Relaxed structures from a DFT study of P on Ca's site in CaF2 (Fm-3m)

They can include metastable forms and reference structures, such as a clean host or a free molecule. Learned potentials proposed many of the starting structures, and made any amorphous part.

A periodic cell (Ca19F40P, charge +3), relaxed in r2SCAN:
60
Lattice="-2.7192 5.4383 8.1575 8.1575 5.4383 2.7192 -8.1575 5.4383 -2.7192" pbc="T T T"
F -4.295 6.78 -1.368
F -4.303 4.032 -1.335
Ca -2.801 8.071 -0.154
Ca -2.808 2.831 0.009
Ca -5.351 5.453 0.151
P -0.037 10.931 0.544
F 1.127 1.158 0.702
F -1.204 9.831 0.726
F -6.8 6.849 1.184
F -1.311 6.929 1.299
F -3.919 9.481 1.342
F -1.38 4.007 1.446
F 1.316 3.991 1.362
F -4.047 4.103 1.352
F -4.049 6.793 1.428
F 1.494 6.859 1.363
F 0.775 10.087 1.714
F -0.845 11.806 1.695
Ca 2.834 5.395 2.701
Ca -5.405 8.156 2.718
Ca -2.707 5.463 2.769
Ca 0.077 8.013 2.786
Ca -2.856 10.868 2.825
Ca -0.021 2.929 2.942
F -1.343 9.506 3.842
F -1.302 6.769 3.964
F 1.403 9.475 4.034
F -1.434 12.273 4.049
F 1.469 4.141 4.117
F 1.484 6.774 4.052
F 4.266 6.795 4.054
F -6.983 9.476 4.074
F -4.158 9.512 4.087
F -4.153 12.181 4.081
F -4.05 6.794 4.261
F -1.338 4.103 4.384
F -10.116 10.093 4.888
Ca -2.626 8.24 5.33
Ca -0.001 10.911 5.306
Ca 0.086 5.569 5.428
Ca 2.755 8.14 5.415
Ca -5.555 10.816 5.433
Ca -2.856 13.507 5.393
F -1.188 7.054 6.492
F 1.341 9.51 6.667
F 4.12 9.483 6.667
F -1.389 9.719 6.688
F 1.401 12.163 6.667
F 1.421 6.808 6.813
F -4.12 9.291 6.786
F -4.171 12.027 6.785
F -1.378 12.454 6.797
F -3.561 6.316 7.591
Ca -0.003 8.247 7.995
Ca 2.715 10.717 8.026
Ca 0.193 13.382 8.11
Ca -2.719 10.882 8.152
F 3.863 9.268 9.25
F 1.276 9.514 9.432
F 1.648 12.21 9.456

A periodic cell (Ca19F40P, charge +1), relaxed in r2SCAN:
60
Lattice="-2.7192 5.4383 8.1575 8.1575 5.4383 2.7192 -8.1575 5.4383 -2.7192" pbc="T T T"
F -4.109 4.107 -1.346
F -4.109 6.77 -1.346
F -6.79 6.894 -1.27
Ca -2.834 2.831 0.007
Ca -5.538 5.44 -0.014
Ca -2.835 8.046 0.007
F -1.3 9.745 1.118
F 1.377 4.122 1.34
F 1.377 6.756 1.34
F -1.378 4.018 1.351
F -4.116 4.099 1.416
F -6.824 6.813 1.408
F -4.116 6.779 1.417
F -1.378 6.859 1.351
F 1.369 9.421 1.449
F -4.011 9.502 1.374
Ca 0.083 2.782 2.742
Ca 2.744 5.439 2.712
P 7.667 5.438 2.71
Ca 0.083 8.096 2.743
Ca -2.735 5.439 2.756
Ca -5.466 8.159 2.754
Ca -2.819 10.877 2.79
F 6.858 6.57 3.835
F -1.371 9.51 3.937
F -1.37 12.245 3.938
F -1.352 4.086 4.032
F -1.352 6.792 4.032
F -9.491 9.431 3.973
F 1.408 4.097 4.089
F 1.409 6.781 4.089
F 4.146 6.815 4.093
F -6.788 9.518 4.098
F -4.087 9.515 4.099
F 1.334 9.503 4.127
F -4.087 12.238 4.099
F -4.104 6.801 4.197
Ca -2.65 8.179 5.395
Ca -5.469 10.877 5.445
Ca -0.027 10.877 5.408
Ca -2.651 13.575 5.395
Ca -0.023 5.439 5.477
Ca 2.691 8.157 5.474
F -1.334 6.884 6.693
F 1.369 6.797 6.817
F -4.102 9.438 6.791
F 1.307 9.512 6.796
F -1.393 9.552 6.751
F -1.393 12.202 6.751
F 1.307 12.242 6.796
F -4.102 12.316 6.792
F 4.054 9.515 6.917
F -4.012 6.568 7.021
Ca -0.065 8.112 8.143
Ca -2.722 10.876 8.142
Ca 2.588 10.877 8.074
Ca -0.065 13.642 8.142
F 1.421 9.498 9.517
F 1.422 12.256 9.517
F 4.144 9.746 9.739

A periodic cell (Ca19F40P, charge -1), relaxed in r2SCAN:
60
Lattice="-2.7192 5.4383 8.1575 8.1575 5.4383 2.7192 -8.1575 5.4383 -2.7192" pbc="T T T"
F -6.672 6.936 -1.203
Ca -2.772 2.747 -0.008
Ca -5.48 5.44 -0.015
Ca -0.015 5.438 -0.002
Ca -2.768 8.135 -0.008
F 4.039 4.048 1.346
F -1.385 4.079 1.331
F -1.384 6.794 1.329
F -4.099 4.08 1.357
F 1.341 4.124 1.359
F -6.811 6.797 1.434
F -4.098 6.8 1.36
F 1.342 6.755 1.358
F -1.364 9.426 1.443
F -4.104 9.494 1.387
F 1.487 9.381 1.516
Ca 0.051 2.744 2.729
Ca -2.731 5.44 2.699
Ca 2.741 5.44 2.713
P 7.003 5.443 2.712
Ca -5.449 8.149 2.746
Ca 0.051 8.135 2.729
Ca -2.75 10.876 2.723
F -9.379 9.387 3.914
F -1.368 4.091 4.006
F -1.368 6.788 4.007
F 1.376 4.086 4.09
F -4.091 6.79 4.081
F 1.376 6.792 4.09
F 4.057 6.824 4.107
F 6.802 6.883 4.147
F -6.736 9.526 4.094
F -4.048 9.517 4.075
F -1.346 9.53 4.074
F -4.049 12.236 4.074
F -1.346 12.226 4.066
F 1.347 9.52 4.154
Ca -2.662 8.162 5.418
Ca -5.407 10.877 5.445
Ca -2.663 13.592 5.416
Ca -0.011 5.438 5.455
Ca 2.708 8.166 5.464
Ca -0.013 10.877 5.462
F -1.222 6.927 6.635
F -4.08 6.875 6.719
F 1.421 6.789 6.814
F -6.755 9.541 6.791
F -4.067 9.507 6.786
F -1.373 9.55 6.807
F 1.344 9.514 6.824
F 4.067 9.526 6.793
F -6.755 12.215 6.792
F -4.066 12.243 6.787
F -1.373 12.204 6.804
F 1.344 12.239 6.825
Ca -0.048 8.11 8.156
Ca 2.657 10.875 8.152
Ca -0.048 13.644 8.155
F 4.07 9.435 9.423
F 1.324 12.269 9.502

A periodic cell (Ca19F40P, charge -3), relaxed in r2SCAN:
60
Lattice="-2.7192 5.4383 8.1575 8.1575 5.4383 2.7192 -8.1575 5.4383 -2.7192" pbc="T T T"
F -6.614 6.947 -1.174
Ca -2.653 8.276 -0.091
Ca -5.408 5.445 -0.03
Ca -2.7 2.626 0.089
F -1.289 4.205 1.216
F -4.08 4.108 1.281
F -4.017 6.831 1.312
F -1.297 6.857 1.293
F 1.307 4.079 1.386
F 3.891 4.084 1.381
F -6.731 6.769 1.438
F 1.374 6.763 1.383
F 4.032 6.805 1.357
F -4.11 9.504 1.373
F 1.546 9.386 1.51
F -1.419 9.402 1.57
Ca -2.641 5.449 2.608
Ca -2.698 10.985 2.625
Ca -0.042 2.665 2.692
Ca 2.683 5.411 2.728
Ca -5.379 8.145 2.726
Ca 0.071 8.175 2.731
P 6.935 5.491 2.762
F -9.344 9.339 3.905
F -1.282 4.142 4.015
F -4.013 6.82 4.027
F -1.341 6.797 3.986
F -3.986 9.532 4.044
F 1.356 4.031 4.096
F 1.306 6.792 4.118
F 3.852 6.769 4.059
F -6.685 9.52 4.089
F -1.264 9.516 4.142
F -4.033 12.194 4.084
F 1.424 9.511 4.158
F -1.219 12.147 4.223
F 5.89 7.752 5.038
Ca -2.632 8.158 5.41
Ca -2.671 13.6 5.354
Ca 0.003 5.424 5.47
Ca 2.808 8.179 5.502
Ca -5.331 10.879 5.468
Ca 0.091 10.851 5.504
F -1.187 6.923 6.64
F -4.124 6.955 6.632
F 4.184 9.651 6.628
F 1.452 6.762 6.809
F -6.676 9.507 6.781
F -3.984 9.488 6.761
F -1.282 9.53 6.836
F 1.4 9.496 6.832
F -3.897 12.101 6.808
F -6.692 12.197 6.802
F -1.245 12.197 6.848
F 1.451 12.23 6.849
Ca -2.628 10.874 8.139
Ca 0.02 8.085 8.173
Ca 0.026 13.637 8.167
Ca 2.763 10.808 8.26
F 3.368 8.696 8.662

A periodic cell (Ca19F40P, charge -2, atomic moments summing to 0.5 μB), relaxed in r2SCAN:
60
Lattice="-2.7192 5.4383 8.1575 8.1575 5.4383 2.7192 -8.1575 5.4383 -2.7192" pbc="T T T"
F -6.644 6.939 -1.199
Ca -2.73 2.671 -0.052
Ca -5.453 5.438 -0.026
Ca -2.731 8.187 0.014
F -1.348 3.992 1.317
F -4.075 4.065 1.329
F -1.368 6.644 1.27
F -4.095 6.804 1.293
F 1.358 4.121 1.386
F -6.784 6.787 1.442
F 1.307 6.776 1.385
F 3.915 6.799 1.372
F -4.226 9.531 1.363
F 1.477 9.388 1.531
F -1.795 8.978 1.893
Ca -2.699 5.416 2.647
Ca 0.059 2.717 2.735
Ca 2.713 5.439 2.728
P 7.03 5.444 2.702
Ca -5.42 8.147 2.749
Ca -2.724 10.837 2.692
Ca 0.039 8.152 2.763
F -4.047 6.715 3.91
F -9.366 9.381 3.918
F -1.359 4.09 3.997
F -1.343 6.775 4.01
F 1.323 4.078 4.115
F 1.379 6.791 4.116
F 4.069 6.825 4.111
F -6.727 9.545 4.095
F -4.038 9.511 4.067
F -4.029 12.22 4.07
F -1.32 12.236 4.096
F 6.823 6.85 4.204
F 1.386 9.524 4.166
F -1.287 9.584 4.217
Ca -2.661 8.176 5.4
Ca -2.649 13.596 5.41
Ca -0.021 5.442 5.471
Ca 2.74 8.163 5.462
Ca -5.381 10.877 5.45
Ca 0.032 10.893 5.498
F -4.531 7.354 6.218
F -1.224 6.943 6.638
F 1.434 6.799 6.81
F -6.737 9.534 6.792
F 1.385 9.521 6.832
F 4.095 9.495 6.77
F -3.994 9.663 6.802
F -6.725 12.219 6.775
F -1.342 12.21 6.822
F -4.04 12.309 6.771
F 1.358 12.267 6.839
F -1.315 9.546 6.858
Ca -0.019 8.107 8.164
Ca -2.689 10.877 8.159
Ca 2.694 10.916 8.185
Ca -0.036 13.66 8.176
F 4.101 9.46 9.374
F 1.329 9.49 9.498

A periodic cell (Ca19F40P, atomic moments summing to 0.6 μB), relaxed in r2SCAN:
60
Lattice="-2.7192 5.4383 8.1575 8.1575 5.4383 2.7192 -8.1575 5.4383 -2.7192" pbc="T T T"
F -4.071 6.773 -1.358
F -6.724 6.914 -1.241
Ca -2.794 2.803 -0.001
Ca -5.515 5.44 -0.018
Ca -2.791 8.079 -0.001
F -1.383 4.06 1.344
F 1.359 4.12 1.35
F -1.382 6.813 1.343
F 1.361 6.759 1.348
F -1.331 9.534 1.331
F -4.11 4.088 1.378
F -6.821 6.805 1.417
F -4.109 6.791 1.381
F -4.05 9.508 1.371
F 1.435 9.404 1.476
Ca 0.052 2.752 2.728
Ca -2.732 5.44 2.727
Ca 2.735 5.44 2.711
P 7.298 5.444 2.714
Ca 0.051 8.129 2.726
Ca -5.456 8.158 2.742
Ca -2.775 10.875 2.775
F -1.363 4.088 4.023
F -1.362 6.792 4.023
F 6.835 6.774 4.037
F -9.426 9.414 3.951
F -1.365 9.517 4.031
F -1.366 12.239 4.024
F 1.39 4.086 4.082
F -4.099 6.797 4.124
F 1.39 6.792 4.081
F 4.113 6.809 4.091
F -6.758 9.522 4.093
F -4.069 9.514 4.086
F 1.337 9.512 4.136
F -4.07 12.238 4.085
Ca -2.666 8.158 5.42
Ca -5.437 10.877 5.443
Ca -0.025 10.878 5.434
Ca -2.669 13.597 5.42
Ca -0.015 5.439 5.465
Ca 2.701 8.157 5.46
F -1.269 6.9 6.672
F -4.042 6.762 6.836
F 1.399 6.793 6.812
F -6.79 9.544 6.799
F -4.086 9.481 6.79
F -1.384 9.547 6.787
F 1.326 9.514 6.806
F 4.058 9.518 6.835
F -1.385 12.207 6.784
F 1.327 12.239 6.807
F -4.086 12.268 6.791
Ca -2.73 10.877 8.15
Ca 2.634 10.874 8.096
Ca -0.05 8.112 8.152
Ca -0.05 13.642 8.151
F 1.383 9.504 9.518
F 4.108 9.549 9.54
F 1.388 12.251 9.518

A periodic cell (Ca19F40P, charge -5), relaxed in r2SCAN:
60
Lattice="-2.7192 5.4383 8.1575 8.1575 5.4383 2.7192 -8.1575 5.4383 -2.7192" pbc="T T T"
F -6.497 6.971 -1.181
Ca -2.664 2.508 0.038
Ca -5.357 5.441 -0.038
Ca -2.656 8.38 0.039
F -1.261 4.124 1.159
F -1.262 6.754 1.155
F -4.044 4.095 1.263
F -4.04 6.79 1.265
F -4.328 9.56 1.328
F 1.294 4.074 1.408
F 3.88 4.121 1.399
F -6.697 6.771 1.429
F 1.293 6.801 1.408
F 3.873 6.754 1.397
F 1.654 9.347 1.539
F -2.299 8.609 2.333
Ca -2.587 5.437 2.546
Ca -0.083 2.573 2.619
Ca -0.077 8.296 2.63
Ca -2.721 10.882 2.586
Ca 2.587 5.436 2.738
Ca -5.3 8.128 2.754
P 6.951 5.456 2.922
F -3.908 6.703 3.908
F -9.288 9.326 3.871
F -1.272 4.134 3.975
F -1.277 6.741 3.975
F 3.825 6.757 4.044
F 1.288 4.013 4.111
F 1.284 6.86 4.111
F -6.667 9.55 4.087
F 1.46 9.54 4.147
F -4.025 9.557 4.074
F -4.032 12.195 4.075
F -1.179 9.565 4.284
F -1.182 12.173 4.271
F 5.838 7.726 5.067
Ca -2.675 8.129 5.341
Ca -2.669 13.62 5.329
Ca 0.019 5.436 5.437
Ca 2.86 8.186 5.471
Ca -5.247 10.872 5.499
Ca 0.159 10.875 5.534
F -4.787 7.578 6.005
F -1.124 6.987 6.59
F 4.247 9.611 6.623
F -3.765 9.611 6.743
F -3.762 12.139 6.733
F 1.492 6.765 6.807
F -6.618 9.548 6.79
F 1.505 9.517 6.834
F -6.607 12.211 6.789
F 1.5 12.234 6.832
F -1.139 9.556 6.908
F -1.141 12.198 6.901
Ca -2.568 10.877 8.12
Ca 0.111 8.109 8.168
Ca 0.108 13.645 8.168
Ca 2.818 10.882 8.386
F 3.401 8.761 8.744

A periodic cell (Ca19F40P, charge -4, atomic moments summing to 0.5 μB), relaxed in r2SCAN:
60
Lattice="-2.7192 5.4383 8.1575 8.1575 5.4383 2.7192 -8.1575 5.4383 -2.7192" pbc="T T T"
F -6.455 7.012 -1.187
Ca -5.385 5.438 -0.067
Ca -2.629 2.514 0.077
Ca -2.627 8.364 0.075
P -0.924 10.903 0.87
F -4.051 4.099 1.231
F -1.255 4.115 1.166
F -4.048 6.78 1.226
F -1.252 6.765 1.164
F 1.328 4.088 1.32
F 1.326 6.797 1.326
F -4.287 9.592 1.251
F -6.721 6.774 1.411
F 1.686 9.32 1.514
F -2.401 8.55 2.39
Ca -0.099 2.53 2.607
Ca -2.62 5.439 2.556
Ca 2.6 5.438 2.649
Ca -5.32 8.158 2.645
Ca -0.099 8.348 2.61
Ca -2.775 10.873 2.771
F -4.016 6.731 3.909
F -9.365 9.385 3.911
F -1.297 4.136 3.981
F -1.297 6.745 3.982
F 3.869 6.723 3.97
F 1.294 6.844 4.05
F -6.716 9.535 4.041
F 1.296 4.031 4.05
F -4.115 9.528 4.1
F 1.435 9.534 4.124
F -4.118 12.219 4.1
F -1.232 9.586 4.266
F -1.232 12.169 4.268
F 5.748 7.769 5.119
Ca -2.646 8.129 5.309
Ca -2.647 13.626 5.306
Ca -0.006 5.437 5.415
Ca 2.838 8.153 5.365
Ca -5.34 10.875 5.477
Ca 0.13 10.876 5.481
F -4.267 7.086 6.422
F -1.213 6.922 6.635
F 4.138 9.579 6.635
F -3.888 9.569 6.708
F -3.889 12.194 6.707
F 1.439 6.779 6.759
F -6.601 9.489 6.758
F -1.204 9.541 6.834
F 1.478 9.491 6.797
F -1.201 12.207 6.837
F -6.594 12.263 6.754
F 1.48 12.261 6.799
Ca 0.057 8.118 8.131
Ca -2.627 10.879 8.064
Ca 0.057 13.634 8.133
Ca 2.804 10.876 8.169
F 3.914 9.251 9.16
F 1.297 9.547 9.475
F 1.291 12.2 9.476

A periodic cell (Ca19F40P, charge +3), relaxed in r2SCAN:
60
Lattice="-2.7192 5.4383 8.1575 8.1575 5.4383 2.7192 -8.1575 5.4383 -2.7192" pbc="T T T"
F -7.332 5.942 -1.92
F -4.373 6.791 -1.351
F -4.27 4.048 -1.292
Ca -2.891 7.96 -0.045
Ca -2.756 2.821 0.136
Ca -5.361 5.428 0.143
F 0.856 9.114 0.807
F -6.796 6.848 1.136
F -1.116 10.126 1.133
F 1.415 3.886 1.333
F -1.332 7.023 1.291
F -3.917 9.47 1.317
F -1.349 4.327 1.438
F 1.505 6.689 1.385
F -4.075 4.105 1.496
F -4.085 6.756 1.47
Ca 2.81 5.35 2.712
Ca -5.435 8.212 2.702
Ca -2.765 10.991 2.692
Ca -0.09 2.873 2.794
Ca 0.047 7.979 2.782
Ca -2.737 5.457 2.86
F -1.342 9.513 3.836
F 1.366 9.487 3.874
F -1.348 6.781 4.022
F 4.02 6.795 4.018
F -4.128 9.57 4.036
F -4.114 12.213 4.041
F 1.411 4.128 4.092
F 1.398 6.772 4.085
F -6.955 9.47 4.091
F -1.366 12.217 4.107
F -1.373 4.075 4.292
F -4.077 6.848 4.269
F 6.648 7.129 4.265
F -9.752 10.13 4.282
Ca -2.626 8.311 5.33
Ca 0.025 10.893 5.266
Ca -2.759 13.418 5.346
Ca 0.049 5.553 5.436
Ca 2.719 8.114 5.42
Ca -5.528 10.79 5.417
F -1.208 7.13 6.584
F 1.362 9.544 6.63
F -1.363 9.765 6.691
F -4.221 12.128 6.742
F 1.369 12.197 6.655
F 1.423 6.796 6.828
F -4.129 9.325 6.793
F -1.385 12.464 6.839
F 4.077 9.486 6.972
F -3.549 5.933 7.333
F -3.558 14.543 7.332
Ca 0.044 8.261 7.991
Ca 2.645 10.869 7.983
Ca -2.717 10.916 8.142
P -2.716 15.721 8.145
Ca 0.175 13.398 8.17
F 1.557 9.49 9.418
F 1.653 12.231 9.478

A periodic cell (Ca19F40P, charge +1), relaxed in r2SCAN:
60
Lattice="-2.7192 5.4383 8.1575 8.1575 5.4383 2.7192 -8.1575 5.4383 -2.7192" pbc="T T T"
F -4.113 6.767 -1.358
F -4.115 4.104 -1.306
F -6.792 6.858 -1.297
Ca -5.534 5.441 -0.019
Ca -2.837 8.017 -0.009
Ca -2.788 2.834 0.114
F -1.314 10.046 1.005
F 1.416 4.104 1.322
F -1.367 4.275 1.343
F -1.326 7.034 1.338
F -6.785 6.823 1.391
F -4.093 6.773 1.423
F 1.433 6.753 1.373
F 1.281 9.426 1.371
F -3.946 9.501 1.366
F -4.117 4.11 1.472
Ca 0.047 2.765 2.706
Ca 2.772 5.423 2.719
Ca -5.429 8.186 2.738
Ca -2.76 11.01 2.743
Ca -2.728 5.457 2.776
Ca 0.126 8.078 2.774
F -1.333 9.53 3.854
F -1.35 4.077 4.039
F -1.333 6.794 4.027
F -9.421 9.444 3.981
F 1.427 4.096 4.08
F 1.395 6.769 4.117
F 4.026 6.814 4.078
F -6.754 9.506 4.104
F 1.365 9.504 4.112
F -4.047 9.574 4.064
F -1.318 12.212 4.098
F -4.081 12.274 4.106
F 6.67 7.053 4.22
F -4.085 6.832 4.251
Ca -2.609 8.253 5.33
Ca 0.012 10.888 5.408
Ca -2.604 13.531 5.386
Ca 0.008 5.433 5.455
Ca 2.7 8.152 5.49
Ca -5.449 10.852 5.45
F -1.406 6.865 6.664
F -1.368 9.567 6.726
F 1.356 6.783 6.827
F -4.085 9.337 6.779
F 1.312 9.502 6.8
F -4.091 12.238 6.787
F -1.347 12.227 6.815
F 1.341 12.249 6.777
F 4.075 9.537 6.972
F -3.711 14.91 7.036
F -4.087 6.253 7.246
Ca -0.082 8.087 8.129
Ca -2.688 10.899 8.148
Ca 2.583 10.889 8.06
Ca -0.001 13.624 8.166
F 1.499 9.501 9.514
F 1.477 12.275 9.514
P 5.143 10.663 10.73

A periodic cell (Ca19F40P, atomic moments summing to 0.6 μB), relaxed in r2SCAN:
60
Lattice="-2.7192 5.4383 8.1575 8.1575 5.4383 2.7192 -8.1575 5.4383 -2.7192" pbc="T T T"
F -4.015 4.085 -1.332
F -4.012 6.788 -1.331
F -6.677 6.883 -1.249
Ca -5.46 5.428 0.004
Ca 0.018 5.416 0.02
Ca -2.735 2.754 0.092
Ca -2.705 8.126 0.073
F -4.086 4.081 1.411
F -1.356 4.114 1.376
F 1.361 4.094 1.369
F 4.079 4.076 1.385
F -6.8 6.779 1.421
F -4.063 6.779 1.423
F -1.327 6.751 1.405
F 1.405 6.755 1.357
F -4.119 9.506 1.362
F -1.457 9.404 1.457
F 1.501 9.402 1.464
Ca 0.006 2.663 2.698
Ca 2.733 5.433 2.724
Ca -5.431 8.138 2.73
Ca 0.028 8.195 2.688
Ca -2.689 10.88 2.668
Ca -2.702 5.43 2.768
F 1.373 4.045 4.07
F -1.351 4.057 4.094
F 1.357 6.78 4.073
F 4.028 6.8 4.087
F -9.401 9.46 4.063
F -6.755 9.501 4.086
F -4.062 9.533 4.064
F -1.336 9.542 4.099
F 1.359 9.508 4.143
F -4.104 12.231 4.09
F -1.361 12.212 4.118
F -4.08 6.803 4.183
F -1.345 6.8 4.172
F 6.694 6.904 4.164
Ca 0.08 5.382 5.379
Ca -2.699 8.257 5.36
Ca -2.707 13.534 5.43
Ca 2.698 8.139 5.455
Ca -5.431 10.869 5.457
Ca 0.004 10.866 5.463
F 1.275 6.777 6.81
F -4.058 9.439 6.795
F -1.337 9.43 6.815
F 1.354 9.488 6.836
F 4.079 9.504 6.825
F -4.045 12.198 6.819
F -1.344 12.207 6.824
F 1.367 12.213 6.827
F -3.937 6.709 6.921
F -1.47 6.709 6.919
P -2.705 5.496 7.342
Ca 2.669 10.828 8.127
Ca 0.041 13.585 8.219
Ca 0.025 8.148 8.256
F 4.001 9.46 9.511
F 1.475 12.232 9.536

A periodic cell (Ca19F40P, atomic moments summing to 0.6 μB), relaxed in r2SCAN:
60
Lattice="-2.7192 5.4383 8.1575 8.1575 5.4383 2.7192 -8.1575 5.4383 -2.7192" pbc="T T T"
F -4.202 4.054 -1.37
F -6.607 6.987 -1.174
Ca -2.658 2.627 0.021
Ca -0.014 5.444 -0.003
Ca -5.383 5.498 0.043
Ca -2.719 8.149 -0.026
F 1.109 9.789 1.239
F -4.052 4.063 1.314
F -1.363 6.726 1.331
F -4.131 9.509 1.343
F -1.347 4.034 1.399
F 1.338 4.178 1.358
F -6.802 6.778 1.433
F -4.063 6.806 1.368
F 1.359 6.949 1.363
F -1.511 9.332 1.507
Ca 0.005 2.702 2.741
Ca -2.718 5.4 2.703
Ca 2.72 5.43 2.715
Ca -5.439 8.151 2.713
Ca -2.72 10.836 2.704
Ca -0.088 8.117 2.756
F -1.384 6.747 4.026
F -4.076 6.769 4.042
F 1.363 9.503 3.956
F -4.095 12.19 4.041
F 1.351 4.082 4.075
F 1.346 6.797 4.058
F 4.075 6.779 4.07
F 6.819 6.759 4.148
F -6.91 9.481 4.056
F -4.119 9.487 4.087
F -1.369 9.486 4.144
F -1.366 12.193 4.088
F -1.36 4.044 4.215
F -9.696 9.735 4.3
Ca 0.035 5.486 5.401
Ca 2.721 8.149 5.387
Ca -5.461 10.838 5.435
Ca -0.006 10.854 5.433
Ca -2.789 13.505 5.371
Ca -2.741 8.132 5.456
F -1.187 6.955 6.625
F -4.086 6.769 6.729
F 1.367 9.493 6.737
F 4.09 9.475 6.713
F 1.419 6.77 6.782
F -4.125 9.479 6.823
F -1.379 9.598 6.825
F -4.058 12.146 6.765
F -6.735 12.21 6.78
F 1.381 12.193 6.815
F -1.337 12.358 6.784
Ca 0.012 8.176 8.146
Ca 2.756 10.83 8.144
Ca 0.095 13.493 8.155
P -2.467 16.08 8.169
F 3.971 9.324 9.338
F 1.327 9.52 9.502
F 1.375 12.199 9.518

A periodic cell (Ca19F40P, charge -2, atomic moments summing to 0.5 μB), relaxed in r2SCAN:
60
Lattice="-2.7192 5.4383 8.1575 8.1575 5.4383 2.7192 -8.1575 5.4383 -2.7192" pbc="T T T"
F -6.566 7.156 -1.015
Ca -5.457 5.478 -0.074
Ca -2.744 2.751 -0.03
Ca -2.706 8.239 -0.029
F -4.112 4.132 1.29
F -1.409 4.156 1.279
F 1.287 4.185 1.324
F -1.386 6.813 1.315
F 1.293 6.816 1.329
F -4.105 6.859 1.298
F -4.169 9.584 1.322
F 3.989 4.137 1.365
F 3.997 6.834 1.357
F -6.839 6.802 1.459
F -1.524 9.439 1.473
F 1.486 9.382 1.542
Ca -2.75 5.5 2.642
Ca -0.073 2.766 2.716
Ca 2.641 5.487 2.687
Ca -5.466 8.194 2.667
Ca -0.041 8.225 2.68
Ca -2.724 10.92 2.664
F -9.253 9.16 3.701
F -1.427 4.175 3.947
F -4.1 6.835 3.991
F 1.301 6.834 4.04
F 3.986 6.844 4.034
F -6.694 9.586 4.02
F -4.064 9.555 4.027
F -4.115 12.278 4.016
F 1.294 4.112 4.055
F -1.382 6.867 4.064
F -1.374 9.585 4.109
F 1.321 9.566 4.126
F -1.386 12.266 4.117
F 6.606 7.001 4.209
F -8.619 11.13 5.181
Ca -0.022 5.45 5.431
Ca -2.756 8.195 5.392
Ca 2.693 8.224 5.379
Ca -5.445 10.933 5.388
Ca -2.774 13.627 5.377
Ca -0.021 10.911 5.468
F -4.261 6.956 6.637
F 1.348 6.925 6.689
F -6.735 9.563 6.747
F -4.07 9.58 6.731
F 4.049 9.579 6.682
F -1.347 9.431 6.777
F 1.346 9.575 6.817
F -1.374 12.134 6.824
F -4.051 12.239 6.754
F -6.687 12.293 6.755
F 1.351 12.312 6.823
P -2.169 6.089 7.473
Ca -2.749 10.896 8.122
Ca 2.682 10.915 8.138
Ca 0.005 8.166 8.193
Ca -0.035 13.679 8.154
F 3.891 9.406 9.298

A periodic cell (Ca19F40P, charge -3), relaxed in r2SCAN:
60
Lattice="-2.7192 5.4383 8.1575 8.1575 5.4383 2.7192 -8.1575 5.4383 -2.7192" pbc="T T T"
F -3.982 6.797 -1.303
F -6.591 6.976 -1.116
Ca -2.723 2.69 0.016
Ca -5.45 5.447 0.015
Ca -0.011 5.417 0.048
Ca -2.719 8.248 0.035
F -4.104 4.087 1.318
F -1.39 6.777 1.308
F -1.403 4.122 1.358
F 1.294 4.13 1.441
F -4.107 6.844 1.377
F 1.305 6.788 1.42
F 3.998 6.848 1.384
F -4.18 9.561 1.413
F 3.921 4.142 1.451
F -6.811 6.788 1.482
F 1.485 9.406 1.553
F -1.573 9.32 1.653
Ca -0.009 2.685 2.723
Ca -2.745 5.477 2.708
Ca 2.665 5.479 2.765
Ca -5.469 8.187 2.76
Ca -0.012 8.207 2.76
Ca -2.715 10.865 2.777
F -1.378 6.795 3.945
F -1.363 4.077 4.003
F -9.322 9.348 3.964
F 1.315 4.078 4.116
F 1.313 6.814 4.134
F 3.976 6.808 4.115
F -4.157 6.884 4.059
F -6.732 9.544 4.116
F -4.046 9.521 4.118
F -4.001 12.267 4.086
F -1.345 9.526 4.241
F 1.355 9.542 4.19
F -1.32 12.228 4.207
F 6.566 6.977 4.356
Ca -0.062 5.421 5.454
Ca -2.688 8.044 5.545
Ca 2.702 8.163 5.494
Ca -5.362 10.892 5.483
Ca -2.701 13.668 5.459
Ca -0.006 10.876 5.555
F -2.97 5.601 5.833
F -0.837 7.196 6.434
F 4.071 9.564 6.622
F -4.089 9.46 6.796
F -6.749 9.553 6.801
F -3.954 12.089 6.806
F 1.532 6.766 6.872
F 1.361 9.524 6.879
F -1.366 9.594 6.92
F -1.338 12.225 6.895
F 1.356 12.256 6.879
P -3.531 6.124 7.575
Ca 0.011 8.152 8.231
Ca 2.775 10.863 8.239
Ca -0.029 13.647 8.212
F 3.528 8.909 8.978

A periodic cell (Ca19F40P, charge -4, atomic moments summing to 0.5 μB), relaxed in r2SCAN:
60
Lattice="-2.7192 5.4383 8.1575 8.1575 5.4383 2.7192 -8.1575 5.4383 -2.7192" pbc="T T T"
F -6.459 7.055 -1.105
Ca -2.838 2.648 -0.068
Ca -2.595 8.374 -0.056
Ca -5.542 5.33 -0.022
Ca -0.042 5.452 -0.009
P 0.034 9.913 1.037
F 3.899 4.025 1.32
F -4.054 4.11 1.341
F 1.274 4.08 1.306
F -1.417 4.256 1.254
F -4.161 6.754 1.31
F 1.244 6.588 1.409
F -1.451 6.919 1.388
F -6.834 6.781 1.461
F -4.062 9.369 1.496
Ca -2.513 10.877 2.447
F 2.391 8.469 2.469
Ca -2.738 5.473 2.632
Ca 0.066 2.695 2.695
Ca 2.849 5.449 2.735
F 5.386 5.381 2.743
Ca -5.445 8.12 2.755
Ca 0.132 8.041 2.854
F -9.288 9.292 3.774
F -1.326 4.085 3.93
F -4.065 6.781 4.025
F -4.014 12.246 4.044
F 1.411 4.054 4.054
F -1.363 6.735 4.064
F -4.034 9.511 4.082
F -1.376 9.459 4.068
F -6.713 9.564 4.052
F -1.321 12.187 4.128
F 1.367 6.688 4.193
F 3.964 6.825 4.178
F 6.572 7.247 4.287
F 1.276 9.55 4.335
Ca -2.702 8.15 5.434
Ca 2.741 8.2 5.437
Ca -5.35 10.916 5.401
Ca -2.674 13.587 5.368
Ca 0.006 5.404 5.46
Ca -0.022 10.906 5.516
F -4.204 7.037 6.6
F -1.225 6.887 6.668
F 4.132 9.543 6.655
F -6.741 9.651 6.663
F -6.603 12.295 6.749
F 1.427 6.819 6.796
F -1.358 9.53 6.793
F -4.052 9.569 6.765
F -3.984 12.214 6.774
F 1.35 12.26 6.82
F 1.388 9.542 6.888
F -1.354 12.191 6.86
Ca 0.002 8.11 8.146
Ca 2.7 10.918 8.307
Ca -0.232 13.702 8.307
F 3.916 9.29 9.117
F 1.214 12.275 9.375
